Relaxed structures: YFe3B4O12

The amount of N in YFe3B4O12 was varied, by putting it in place of one O atom (site 3 of 3) in cells of 40 and 20 atoms. In each cell the atoms and the lattice relaxed.

N substituting for O (site 3 of 3) in YFe3B4O12 (R32), 8.33% N, spin-polarized, not the ground state, relaxed in PBE (VASP):
20
Lattice="4.8096 2.7236 2.5424 -4.8494 2.7998 2.5342 0.0461 -5.5271 2.5424" pbc="T T T"
O 1.93 0.188 2.362
O 0.71 -4.377 2.542
N 1.956 -2.22 2.542
B -2.131 -1.789 2.537
O -0.756 -1.659 2.453
B 2.685 -0.957 2.542
O -1.208 1.579 2.45
O 3.401 2.693 2.523
B 4.783 2.678 2.542
O 0.85 2.679 2.589
Fe 2.222 -3.703 3.737
Y 0.069 0.113 3.81
Fe 2.135 3.691 3.81
Fe -4.311 0.069 3.882
O 1.901 2.072 5.03
B -0.478 -2.744 5.082
O 0.638 4.289 5.096
O -1.052 -1.487 5.167
O 1.978 -0.26 5.169
O -0.796 1.761 5.257
